MnFe2PtNi12 (R-3m)

The starting structure is that of Ni3Fe (Pm-3m), with 1/4 of the Fe replaced by Mn and 1/4 of the Fe replaced by Pt in one ordered arrangement.

The DFT code relaxed the cell in PBEsol, with the DFT code's soft PAW datasets, plane waves to 420 eV, Gaussian smearing of 0.1 eV. A copy was also relaxed with the machine-learned potential PET-OMat-S and r2SCAN.

Computing times, on virtual CPUs of a shared Intel Xeon (Granite Rapids) server
Method | k-points | One run
PBEsol | 7×7×7 | 3.8 min on 6 CPUs
r2SCAN | 7×7×7 | 1.8 min on 8 CPUs
PET-OMat-S | n/a | under 1 s on 1 CPU
One run is the wall time to compute the 16-atom cell from scratch, at fixed geometry with those k-points, plus any analysis of its bands, orbitals and charges, which differs between methods.

The density of states is a broadened average over interpolated bands, and can be 20% or more from the value at the Fermi level itself. The formation energy's elemental references include antiferromagnetic fcc Mn. The spins were started parallel, and another order may lie lower.

Property | PBEsol | PET-OMat-S | r2SCAN
Formation energy (eV/atom) | −0.066 | −0.082 | −0.125
Spin moment per atom (μB) | 1.00 | n/a | 1.18
Volume per atom (Å³) | 10.95 | 11.39 | 11.23
Bulk modulus (GPa) | n/a | 183 | n/a
Density of states within 0.4 eV of E_F (states/eV per atom) | 1.07 | n/a | 0.76

It has no band gap in PBEsol, and the states at the Fermi level are mainly Ni d.

At 0 K, PET-OMat-S finds no imaginary vibration in a supercell of 64 atoms.

The crystal is trigonal (R-3m). Its primitive cell in extended XYZ format, in Å:
16
Lattice="-4.984 0 0 2.492 -4.3163 0 2.492 1.4388 8.1456" pbc="T T T"
Mn 2.492 -1.439 4.073
Fe 0 -2.878 2.057
Fe 0 0 6.088
Ni -1.256 -0.725 2.074
Ni 2.492 -2.866 2.074
Ni 1.256 -0.725 2.074
Ni 1.246 0.719 4.073
Ni 0 -1.439 4.073
Ni -1.246 0.719 4.073
Ni 1.256 -2.153 6.072
Ni -2.492 -0.011 6.072
Ni -1.256 -2.153 6.072
Ni 1.246 -2.158 0
Ni -2.492 0 0
Ni -1.246 -2.158 0
Pt 0 0 0